Relaxed structures: SnGe2Si3N8

One point defect at a time was put into SnGe2Si3N8: N vacancy (next to 1 Ge and 3 Si); Ge-on-Si antisite; Sn-on-Si antisite. The perfect cell has 28 atoms. Its lattice was held, and the atoms relaxed.

A neutral N vacancy (next to 1 Ge and 3 Si) in SnGe2Si3N8 (R-3m), 28-atom cell, relaxed in r2SCAN:
27
Lattice="-2.8528 4.9412 0 5.7056 0 0 0 -3.2941 -9.5246" pbc="T T T"
Sn -2.853 1.647 -9.523
Ge 0 0 -8.888
N 2.853 -1.647 -8.244
N 0 -1.745 -8.117
N -1.511 0.872 -8.117
N 1.511 0.872 -8.117
Si 1.477 -2.441 -7.218
Si 4.228 -2.441 -7.218
Si 2.853 -0.059 -7.218
N 1.51 -0.872 -6.132
N 4.196 -0.872 -6.132
N 0 1.743 -6.132
Ge 0 0 -5.408
Sn 0 3.294 -4.72
Ge 2.853 1.647 -4.152
N 0 0 -3.443
N 2.853 -0.098 -3.333
N -1.341 2.52 -3.333
N 1.341 2.52 -3.333
Si 0 1.664 -2.381
Si -1.412 4.109 -2.381
Si 1.412 4.109 -2.381
N 1.341 0.774 -1.349
N 4.364 0.774 -1.349
N 0 3.294 -1.294
N 2.853 3.392 -1.349
Ge 2.853 1.647 -0.756

A neutral N vacancy (next to 1 Ge and 3 Si) in SnGe2Si3N8 (R-3m), 28-atom cell, relaxed in PBEsol:
27
Lattice="-2.8562 4.9471 0 5.7124 0 0 0 -3.298 -9.5357" pbc="T T T"
Sn 2.856 1.649 -9.529
Ge 0 0 -8.898
N 2.856 -1.649 -8.255
N 0 -1.749 -8.112
N -1.515 0.874 -8.112
N 1.515 0.874 -8.112
Si 1.482 -2.443 -7.221
Si 4.231 -2.443 -7.221
Si 2.856 -0.062 -7.221
N 1.512 -0.873 -6.139
N 4.2 -0.873 -6.139
N 0 1.746 -6.139
Ge 0 0 -5.41
Sn 0 3.298 -4.723
Ge 2.856 1.649 -4.177
N 0 0 -3.446
N 2.856 -0.092 -3.342
N -1.349 2.519 -3.342
N 1.349 2.519 -3.342
Si 0 1.664 -2.386
Si -1.415 4.115 -2.386
Si 1.415 4.115 -2.386
N 1.342 0.775 -1.355
N 4.371 0.775 -1.355
N 2.856 3.398 -1.355
N 0 3.298 -1.31
Ge 2.856 1.649 -0.757

A neutral Ge-on-Si antisite in SnGe2Si3N8 (R-3m), 28-atom cell, relaxed in r2SCAN:
{"group": "C2/m", "cell": {"a": 9.882, "b": 5.706, "c": 10.078, "beta": 109.08}, "sites": [["Ge", "2d", 0, 0.5, 0.5], ["Ge", "4i", 0.0604, 0.5, 0.1795], ["Ge", "4i", 0.0617, 0, 0.6826], ["N", "4i", 0.1299, 0, 0.8896], ["N", "4i", 0.1334, 0.5, 0.3868], ["N", "4i", 0.1384, 0, 0.393], ["N", "4i", 0.1397, 0.5, 0.8929], ["N", "8j", 0.1227, 0.237, 0.1056], ["N", "8j", 0.1287, 0.257, 0.6105], ["Si", "2a", 0, 0, 0], ["Si", "4e", 0.25, 0.25, 0], ["Si", "4f", 0.25, 0.25, 0.5], ["Sn", "4i", 0.2481, 0, 0.2491]]}

A neutral Ge-on-Si antisite in SnGe2Si3N8 (R-3m), 28-atom cell, relaxed in PBEsol:
{"group": "C2/m", "cell": {"a": 9.894, "b": 5.712, "c": 10.09, "beta": 109.08}, "sites": [["Ge", "2d", 0, 0.5, 0.5], ["Ge", "4i", 0.0606, 0.5, 0.1798], ["Ge", "4i", 0.0617, 0, 0.6831], ["N", "4i", 0.1299, 0, 0.8897], ["N", "4i", 0.1337, 0.5, 0.3868], ["N", "4i", 0.1385, 0, 0.3933], ["N", "4i", 0.1397, 0.5, 0.8933], ["N", "8j", 0.1226, 0.2371, 0.1053], ["N", "8j", 0.1288, 0.2568, 0.6103], ["Si", "2a", 0, 0, 0], ["Si", "4e", 0.25, 0.25, 0], ["Si", "4f", 0.25, 0.25, 0.5], ["Sn", "4i", 0.248, 0, 0.249]]}

A neutral Sn-on-Si antisite in SnGe2Si3N8 (R-3m), 28-atom cell, relaxed in r2SCAN:
{"group": "C2/m", "cell": {"a": 9.882, "b": 5.706, "c": 10.078, "beta": 109.08}, "sites": [["Ge", "4i", 0.0606, 0.5, 0.1784], ["Ge", "4i", 0.0653, 0, 0.6866], ["N", "4i", 0.1302, 0, 0.8906], ["N", "4i", 0.136, 0, 0.3931], ["N", "4i", 0.1379, 0.5, 0.3824], ["N", "4i", 0.1399, 0.5, 0.8922], ["N", "8j", 0.1216, 0.2375, 0.104], ["N", "8j", 0.1376, 0.2489, 0.6176], ["Si", "2a", 0, 0, 0], ["Si", "4e", 0.25, 0.25, 0], ["Si", "4f", 0.25, 0.25, 0.5], ["Sn", "2d", 0, 0.5, 0.5], ["Sn", "4i", 0.2434, 0, 0.2469]]}

A neutral Sn-on-Si antisite in SnGe2Si3N8 (R-3m), 28-atom cell, relaxed in PBEsol:
{"group": "C2/m", "cell": {"a": 9.894, "b": 5.712, "c": 10.09, "beta": 109.08}, "sites": [["Ge", "4i", 0.0607, 0.5, 0.1787], ["Ge", "4i", 0.0651, 0, 0.687], ["N", "4i", 0.1302, 0, 0.8908], ["N", "4i", 0.1362, 0, 0.3935], ["N", "4i", 0.1384, 0.5, 0.3825], ["N", "4i", 0.14, 0.5, 0.8925], ["N", "8j", 0.1215, 0.2376, 0.1037], ["N", "8j", 0.1377, 0.2486, 0.6175], ["Si", "2a", 0, 0, 0], ["Si", "4e", 0.25, 0.25, 0], ["Si", "4f", 0.25, 0.25, 0.5], ["Sn", "2d", 0, 0.5, 0.5], ["Sn", "4i", 0.2434, 0, 0.2469]]}
